Relaxed structures: TiCu3

In TiCu3, every Ti atom was replaced by Mo, Ta or W. Each began in the structure of TiCu3, and the atoms and the lattice relaxed within its symmetry.

TiCu3 (Pmmn), relaxed in PBEsol (VASP):
{"group": "Pmmn", "origin": 2, "cell": {"a": 4.254, "b": 5.363, "c": 4.367}, "sites": [["Cu", "2b", 0.25, 0.75, 0.1816], ["Cu", "4e", 0.25, 0.5036, 0.6677], ["Ti", "2a", 0.25, 0.25, 0.1611]]}

MoCu3 (Pmmn), relaxed in BEEF-vdW (VASP):
{"group": "Pmmn", "origin": 2, "cell": {"a": 4.275, "b": 5.507, "c": 4.492}, "sites": [["Cu", "2b", 0.25, 0.75, 0.1867], ["Cu", "4e", 0.25, 0.5005, 0.668], ["Mo", "2a", 0.25, 0.25, 0.161]]}

TaCu3 (Pmmn), relaxed in BEEF-vdW (VASP):
{"group": "Pmmn", "origin": 2, "cell": {"a": 4.346, "b": 5.68, "c": 4.42}, "sites": [["Cu", "2b", 0.25, 0.75, 0.1902], ["Cu", "4e", 0.25, 0.5024, 0.6768], ["Ta", "2a", 0.25, 0.25, 0.1768]]}

TaCu3 (Pmmn), relaxed in r2SCAN (VASP):
{"group": "Pmmn", "origin": 2, "cell": {"a": 4.282, "b": 5.612, "c": 4.344}, "sites": [["Cu", "2b", 0.25, 0.75, 0.193], ["Cu", "4e", 0.25, 0.5029, 0.6771], ["Ta", "2a", 0.25, 0.25, 0.1781]]}

WCu3 (I4/mmm), relaxed in PBEsol (VASP):
{"group": "I4/mmm", "cell": {"a": 4.148, "c": 5.795}, "sites": [["Cu", "2b", 0, 0, 0.5], ["Cu", "4d", 0, 0.5, 0.25], ["W", "2a", 0, 0, 0]]}

WCu3 (I4/mmm), relaxed in BEEF-vdW (VASP):
{"group": "I4/mmm", "cell": {"a": 4.227, "c": 5.895}, "sites": [["Cu", "2b", 0, 0, 0.5], ["Cu", "4d", 0, 0.5, 0.25], ["W", "2a", 0, 0, 0]]}

WCu3 (I4/mmm), relaxed in r2SCAN (VASP):
{"group": "I4/mmm", "cell": {"a": 4.164, "c": 5.812}, "sites": [["Cu", "2b", 0, 0, 0.5], ["Cu", "4d", 0, 0.5, 0.25], ["W", "2a", 0, 0, 0]]}

WCu3 (Pmmn), held on the lattice of TiCu3, relaxed in PBEsol (VASP):
{"group": "Pmmn", "origin": 2, "cell": {"a": 4.254, "b": 5.363, "c": 4.367}, "sites": [["Cu", "2b", 0.25, 0.75, 0.1831], ["Cu", "4e", 0.25, 0.5017, 0.6674], ["W", "2a", 0.25, 0.25, 0.1626]]}

WCu3 (Pmmn), held on the lattice of TiCu3, relaxed in BEEF-vdW (VASP):
{"group": "Pmmn", "origin": 2, "cell": {"a": 4.347, "b": 5.479, "c": 4.461}, "sites": [["Cu", "2b", 0.25, 0.75, 0.181], ["Cu", "4e", 0.25, 0.5015, 0.6673], ["W", "2a", 0.25, 0.25, 0.1615]]}

WCu3 (Pmmn), held on the lattice of TiCu3, relaxed in r2SCAN (VASP):
{"group": "Pmmn", "origin": 2, "cell": {"a": 4.276, "b": 5.398, "c": 4.384}, "sites": [["Cu", "2b", 0.25, 0.75, 0.1838], ["Cu", "4e", 0.25, 0.5017, 0.6666], ["W", "2a", 0.25, 0.25, 0.1609]]}
